Relaxed structures: ScSe2

In a sheet of ScSe2, one Sc atom in 12 was replaced by Ti, Y or Zr. All runs used one cell of 36 atoms, in which the atoms and the in-plane lattice relaxed.

A sheet of ScSe2, relaxed in HSE06:
36
Lattice="5.5663 11.4499 0 -14.2163 0.1338 0 0 0 16.194" pbc="T T F"
Se -1.717 3.184 6.471
Se -8.826 3.251 6.471
Se -2.231 7.023 6.471
Se -9.339 7.09 6.471
Se 4.363 10.795 6.471
Se -2.745 10.862 6.471
Se -12.337 1.847 7.084
Se -5.229 1.78 7.084
Se -5.743 5.619 7.084
Se 1.365 5.552 7.084
Se 0.851 9.391 7.084
Se -6.257 9.458 7.084
Sc -2.603 1.088 7.827
Sc -9.711 1.155 7.827
Sc -3.117 4.927 7.827
Sc -10.225 4.994 7.827
Sc 3.477 8.699 7.827
Sc -3.631 8.766 7.827
Sc 0.044 3.408 8.367
Sc -7.064 3.475 8.367
Sc -0.47 7.247 8.367
Sc -7.578 7.314 8.367
Sc -0.984 11.086 8.367
Sc -8.092 11.153 8.367
Se -4.438 2.784 9.11
Se -11.546 2.851 9.11
Se -4.952 6.623 9.11
Se 2.156 6.556 9.11
Se 1.642 10.395 9.11
Se -5.466 10.462 9.11
Se -0.842 1.313 9.723
Se -7.95 1.379 9.723
Se -8.464 5.218 9.723
Se -1.356 5.151 9.723
Se -1.87 8.99 9.723
Se -8.978 9.057 9.723

A sheet of ScSe2, relaxed in PBEsol:
36
Lattice="5.4029 11.2496 0 -13.9705 0.2149 0 0 0 16.194" pbc="T T F"
Se -1.664 3.156 6.46
Se -8.649 3.263 6.46
Se -2.191 6.942 6.46
Se -9.177 7.049 6.46
Se 4.266 10.62 6.46
Se -2.719 10.727 6.46
Se -5.169 1.79 7.076
Se -12.155 1.898 7.076
Se 1.288 5.469 7.076
Se -5.697 5.576 7.076
Se 0.761 9.254 7.076
Se -6.224 9.362 7.076
Sc -2.572 1.076 7.798
Sc -9.557 1.184 7.798
Sc -3.1 4.862 7.798
Sc -10.085 4.969 7.798
Sc 3.358 8.54 7.798
Sc -3.627 8.648 7.798
Sc 0.031 3.369 8.396
Sc -6.954 3.477 8.396
Sc -0.496 7.155 8.396
Sc -7.481 7.263 8.396
Sc -1.024 10.941 8.396
Sc -8.009 11.048 8.396
Se -4.357 2.763 9.118
Se -11.342 2.87 9.118
Se 2.101 6.441 9.118
Se -4.884 6.548 9.118
Se 1.574 10.227 9.118
Se -5.412 10.334 9.118
Se -0.877 1.29 9.734
Se -7.862 1.397 9.734
Se -1.404 5.076 9.734
Se -8.39 5.183 9.734
Se -1.932 8.861 9.734
Se -8.917 8.969 9.734

A sheet of ScSe2, relaxed in r2SCAN:
36
Lattice="5.5739 11.4744 0 -14.233 0.1328 0 0 0 16.194" pbc="T T F"
Se -1.715 3.193 6.474
Se -8.832 3.26 6.474
Se -2.23 7.04 6.474
Se -9.346 7.107 6.474
Se 4.373 10.821 6.474
Se -2.744 10.887 6.474
Se -12.356 1.848 7.083
Se -5.239 1.781 7.083
Se -5.753 5.628 7.083
Se 1.363 5.562 7.083
Se 0.849 9.409 7.083
Se -6.268 9.475 7.083
Sc -2.608 1.091 7.824
Sc -9.725 1.158 7.824
Sc -3.123 4.938 7.824
Sc -10.239 5.005 7.824
Sc 3.48 8.719 7.824
Sc -3.637 8.785 7.824
Sc 0.047 3.415 8.37
Sc -7.07 3.481 8.37
Sc -7.584 7.328 8.37
Sc -0.468 7.262 8.37
Sc -0.982 11.109 8.37
Sc -8.098 11.175 8.37
Se -4.439 2.791 9.111
Se -11.555 2.858 9.111
Se -4.953 6.638 9.111
Se 2.163 6.572 9.111
Se 1.649 10.419 9.111
Se -5.467 10.485 9.111
Se -0.846 1.312 9.72
Se -7.963 1.379 9.72
Se -8.477 5.226 9.72
Se -1.361 5.159 9.72
Se -1.875 9.006 9.72
Se -8.991 9.073 9.72

Ti substituting for Sc in a sheet of ScSe2, 1 in 12, spin-polarized, relaxed in HSE06:
36
Lattice="5.5782 11.4335 0 -14.1017 0.0642 0 0 0 16.194" pbc="T T F"
Se -1.631 3.127 6.411
Se -2.134 6.952 6.402
Se -8.832 3.261 6.545
Se 4.379 10.744 6.503
Se -2.67 10.828 6.457
Se -9.258 7.028 6.557
Se 1.269 5.265 6.941
Se -12.287 1.78 7.064
Se -5.195 1.768 7.067
Se -5.695 5.581 7.103
Se -6.145 9.366 7.102
Se 0.94 9.41 7.072
Sc -2.603 1.042 7.821
Sc -9.656 1.121 7.83
Sc -3.074 4.918 7.751
Sc -3.5 8.689 7.791
Sc -10.264 5.018 7.962
Sc 3.483 8.661 7.978
Ti 0.01 3.417 8.17
Sc -0.245 7.144 8.266
Sc -7.051 3.451 8.397
Sc -7.491 7.252 8.439
Sc -0.935 11.027 8.372
Sc -7.946 11.07 8.361
Se -11.613 2.797 9.117
Se -4.376 2.785 9.073
Se -4.808 6.56 9.107
Se -5.327 10.384 9.11
Se 1.656 10.405 9.137
Se 2.216 6.686 9.334
Se -0.777 1.455 9.626
Se -1.206 4.983 9.603
Se -7.908 1.329 9.738
Se -1.732 8.851 9.668
Se -8.371 5.181 9.805
Se -8.797 9.049 9.813

Ti substituting for Sc in a sheet of ScSe2, 1 in 12, spin-polarized, relaxed in PBEsol:
36
Lattice="5.4226 11.2336 0 -13.8776 0.1457 0 0 0 16.194" pbc="T T F"
Se -1.631 3.08 6.375
Se -2.098 6.869 6.377
Se -2.645 10.707 6.448
Se -8.649 3.283 6.542
Se 4.286 10.565 6.484
Se -9.099 6.989 6.559
Se -12.114 1.833 7.027
Se 1.232 5.199 6.995
Se -5.156 1.768 7.082
Se -5.669 5.529 7.104
Se -6.122 9.268 7.08
Se 0.847 9.276 7.082
Sc -3.073 4.843 7.708
Sc -3.505 8.575 7.741
Sc -2.587 1.016 7.791
Sc -9.522 1.16 7.803
Sc -10.095 4.992 7.954
Sc 3.381 8.515 7.953
Ti -0.024 3.363 8.162
Sc -0.308 7.054 8.301
Sc -6.94 3.447 8.447
Sc -0.984 10.883 8.414
Sc -7.869 10.979 8.379
Sc -7.387 7.214 8.476
Se -11.423 2.808 9.105
Se -4.3 2.766 9.093
Se -4.738 6.499 9.103
Se -5.281 10.253 9.103
Se 1.587 10.225 9.167
Se 2.151 6.561 9.306
Se -0.813 1.424 9.63
Se -1.275 4.911 9.6
Se -1.816 8.719 9.68
Se -7.843 1.344 9.76
Se -8.287 5.157 9.837
Se -8.738 8.974 9.825

Ti substituting for Sc in a sheet of ScSe2, 1 in 12, spin-polarized, relaxed in r2SCAN:
36
Lattice="5.5906 11.4644 0 -14.1252 0.0606 0 0 0 16.194" pbc="T T F"
Se -1.645 3.135 6.402
Se -2.132 6.974 6.404
Se -8.84 3.272 6.55
Se 4.393 10.773 6.505
Se -2.668 10.859 6.46
Se -9.273 7.046 6.566
Se 1.277 5.279 6.948
Se -12.303 1.772 7.06
Se -5.21 1.768 7.066
Se -5.71 5.591 7.102
Se -6.156 9.386 7.1
Se 0.94 9.426 7.074
Sc -3.083 4.931 7.742
Sc -2.61 1.043 7.814
Sc -9.674 1.125 7.828
Sc -3.506 8.714 7.787
Sc -10.277 5.028 7.966
Sc 3.489 8.687 7.983
Ti 0.009 3.427 8.159
Sc -0.246 7.164 8.274
Sc -7.057 3.455 8.401
Sc -7.497 7.268 8.443
Sc -7.954 11.096 8.363
Sc -0.931 11.056 8.375
Se -11.619 2.799 9.116
Se -4.379 2.793 9.074
Se -4.81 6.58 9.106
Se -5.329 10.411 9.11
Se 1.665 10.436 9.139
Se 2.223 6.708 9.335
Se -0.784 1.449 9.62
Se -1.217 4.999 9.597
Se -7.923 1.327 9.737
Se -1.738 8.874 9.667
Se -8.383 5.19 9.806
Se -8.809 9.067 9.813

Y substituting for Sc in a sheet of ScSe2, 1 in 12, relaxed in HSE06:
36
Lattice="5.5691 11.4952 0 -14.2829 0.1629 0 0 0 16.194" pbc="T T F"
Se -8.867 3.281 6.438
Se -2.758 10.899 6.437
Se -1.78 3.206 6.519
Se -2.269 7.067 6.474
Se -9.41 7.155 6.46
Se 4.36 10.84 6.504
Se 1.381 5.654 7.022
Se -12.35 1.829 7.119
Se -5.242 1.798 7.08
Se -5.792 5.661 7.06
Se 0.847 9.433 7.086
Se -6.314 9.519 7.079
Sc -9.716 1.152 7.783
Sc -10.277 5.031 7.783
Sc -3.175 4.979 7.838
Sc 3.472 8.729 7.836
Sc -3.671 8.826 7.813
Sc -2.62 1.092 7.859
Sc -7.101 3.502 8.335
Sc -7.637 7.358 8.343
Sc -0.997 11.145 8.338
Sc -0.51 7.316 8.364
Sc -8.156 11.195 8.396
Y 0.092 3.485 8.519
Se -11.475 2.843 9.114
Se -4.487 2.815 9.112
Se 2.139 6.564 9.102
Se -5.021 6.679 9.086
Se 1.625 10.437 9.116
Se -5.494 10.517 9.095
Se -7.967 1.395 9.687
Se -8.521 5.244 9.682
Se -9.034 9.081 9.722
Se -1.905 9.073 9.702
Se -0.887 1.207 9.797
Se -1.494 5.326 9.794

Y substituting for Sc in a sheet of ScSe2, 1 in 12, relaxed in PBEsol:
36
Lattice="5.3848 11.2745 0 -14.0246 0.2636 0 0 0 16.194" pbc="T T F"
Se -8.681 3.297 6.415
Se -9.251 7.122 6.445
Se -2.741 10.751 6.422
Se -1.704 3.185 6.524
Se -2.243 6.983 6.462
Se 4.24 10.645 6.503
Se 1.291 5.566 6.985
Se -5.171 1.817 7.07
Se -12.166 1.898 7.12
Se -5.749 5.621 7.051
Se 0.743 9.285 7.073
Se -6.294 9.422 7.075
Sc -9.555 1.188 7.743
Sc -10.137 5.004 7.733
Sc -2.573 1.096 7.841
Sc -3.158 4.909 7.812
Sc 3.328 8.546 7.808
Sc -3.684 8.702 7.784
Sc -6.987 3.509 8.36
Sc -0.551 7.221 8.391
Sc -7.55 7.306 8.375
Sc -1.049 10.989 8.365
Sc -8.084 11.091 8.434
Y 0.102 3.473 8.576
Se -4.402 2.795 9.124
Se -11.242 2.877 9.121
Se 2.051 6.401 9.1
Se -4.964 6.603 9.097
Se 1.54 10.254 9.122
Se -5.451 10.391 9.104
Se -7.874 1.419 9.693
Se -8.459 5.204 9.685
Se -1.985 8.937 9.713
Se -8.987 8.989 9.736
Se -0.91 1.198 9.816
Se -1.558 5.255 9.811

Y substituting for Sc in a sheet of ScSe2, 1 in 12, relaxed in r2SCAN:
36
Lattice="5.5732 11.5158 0 -14.299 0.1659 0 0 0 16.194" pbc="T T F"
Se -8.871 3.29 6.438
Se -2.759 10.923 6.439
Se -1.778 3.216 6.523
Se -2.27 7.084 6.476
Se -9.418 7.174 6.461
Se 4.366 10.863 6.509
Se 1.375 5.662 7.013
Se -12.369 1.832 7.118
Se -5.251 1.8 7.08
Se -5.803 5.67 7.058
Se 0.842 9.448 7.084
Se -6.329 9.536 7.078
Sc -9.729 1.156 7.779
Sc -10.291 5.041 7.775
Sc -3.182 4.989 7.836
Sc 3.471 8.744 7.833
Sc -3.681 8.844 7.809
Sc -2.623 1.098 7.86
Sc -7.106 3.509 8.337
Sc -7.645 7.372 8.346
Sc -0.997 11.165 8.341
Sc -0.511 7.33 8.367
Sc -8.166 11.218 8.402
Y 0.1 3.497 8.525
Se -4.488 2.823 9.116
Se -11.481 2.854 9.115
Se 2.14 6.568 9.1
Se -5.026 6.695 9.088
Se -5.499 10.539 9.097
Se 1.629 10.457 9.118
Se -7.98 1.396 9.683
Se -8.537 5.251 9.677
Se -9.051 9.096 9.72
Se -1.915 9.088 9.699
Se -0.888 1.212 9.798
Se -1.502 5.335 9.793

Zr substituting for Sc in a sheet of ScSe2, 1 in 12, spin-polarized, relaxed in HSE06:
36
Lattice="5.5917 11.4699 0 -14.1458 0.0695 0 0 0 16.194" pbc="T T F"
Se 4.322 10.791 6.396
Se -8.807 3.237 6.535
Se -1.588 3.152 6.462
Se -9.271 7 6.519
Se -2.165 6.989 6.451
Se -2.757 10.901 6.494
Se -12.371 1.683 6.855
Se -5.198 1.776 7.072
Se -5.666 5.567 7.106
Se 1.414 5.568 7.103
Se -6.174 9.375 7.055
Se 0.857 9.412 7.067
Sc -2.611 1.055 7.787
Sc -3.041 4.903 7.819
Sc 3.494 8.717 7.811
Sc -3.569 8.755 7.798
Sc -9.804 1.19 7.88
Sc -10.164 4.929 7.976
Sc -7.975 11.112 8.216
Zr 0.212 3.285 8.369
Sc -7.03 3.436 8.408
Sc -7.504 7.277 8.386
Sc -0.422 7.262 8.352
Sc -0.984 11.1 8.356
Se -4.367 2.759 9.094
Se -4.84 6.59 9.108
Se 2.151 6.624 9.13
Se -5.43 10.404 9.092
Se 1.658 10.412 9.092
Se -11.444 2.935 9.356
Se -0.821 1.283 9.702
Se -7.932 1.354 9.744
Se -1.235 5.077 9.699
Se -1.83 8.974 9.716
Se -8.893 9.071 9.683
Se -8.329 5.213 9.801

Zr substituting for Sc in a sheet of ScSe2, 1 in 12, spin-polarized, relaxed in PBEsol:
36
Lattice="5.4277 11.269 0 -13.9076 0.1542 0 0 0 16.194" pbc="T T F"
Se -2.127 6.903 6.432
Se 4.221 10.616 6.386
Se -1.541 3.12 6.453
Se -8.635 3.258 6.524
Se -9.119 6.962 6.513
Se -2.729 10.77 6.472
Se -12.175 1.743 6.861
Se -6.15 9.283 7.034
Se -5.144 1.786 7.072
Se -5.63 5.522 7.1
Se 1.336 5.484 7.101
Se 0.77 9.274 7.064
Sc -2.582 1.045 7.764
Sc -9.646 1.216 7.839
Sc -3.031 4.837 7.786
Sc -3.569 8.635 7.753
Sc 3.378 8.561 7.791
Sc -10.03 4.911 7.952
Sc -7.896 11.014 8.245
Zr 0.187 3.259 8.41
Sc -6.925 3.438 8.441
Sc -7.408 7.233 8.416
Sc -0.455 7.169 8.38
Sc -1.027 10.951 8.383
Se -4.294 2.744 9.107
Se -4.776 6.528 9.107
Se 2.096 6.509 9.146
Se 1.585 10.242 9.105
Se -5.374 10.276 9.086
Se -11.25 2.938 9.348
Se -0.861 1.253 9.716
Se -1.302 5.011 9.716
Se -1.902 8.844 9.72
Se -8.832 8.99 9.7
Se -7.851 1.368 9.753
Se -8.256 5.184 9.817

Zr substituting for Sc in a sheet of ScSe2, 1 in 12, spin-polarized, relaxed in r2SCAN:
36
Lattice="5.6064 11.5029 0 -14.1658 0.0612 0 0 0 16.194" pbc="T T F"
Se 4.334 10.821 6.393
Se -8.818 3.245 6.544
Se -1.593 3.161 6.458
Se -9.273 7.016 6.524
Se -2.161 7.011 6.454
Se -2.753 10.932 6.499
Se -12.386 1.667 6.851
Se -5.212 1.774 7.072
Se -5.675 5.577 7.108
Se 1.42 5.58 7.101
Se -6.181 9.39 7.054
Se 0.858 9.434 7.065
Sc -2.619 1.056 7.779
Sc -3.043 4.917 7.815
Sc 3.502 8.742 7.807
Sc -3.572 8.778 7.797
Sc -9.821 1.192 7.882
Sc -10.175 4.942 7.983
Sc -7.98 11.131 8.21
Zr 0.22 3.289 8.366
Sc -7.034 3.439 8.414
Sc -7.505 7.291 8.391
Sc -0.416 7.28 8.355
Sc -0.978 11.127 8.361
Se -4.367 2.767 9.095
Se -4.837 6.607 9.11
Se 2.163 6.649 9.131
Se -5.43 10.434 9.092
Se 1.67 10.442 9.091
Se -11.452 2.943 9.362
Se -0.824 1.278 9.693
Se -7.945 1.351 9.744
Se -1.236 5.086 9.694
Se -1.83 8.993 9.714
Se -8.905 9.086 9.68
Se -8.336 5.221 9.804
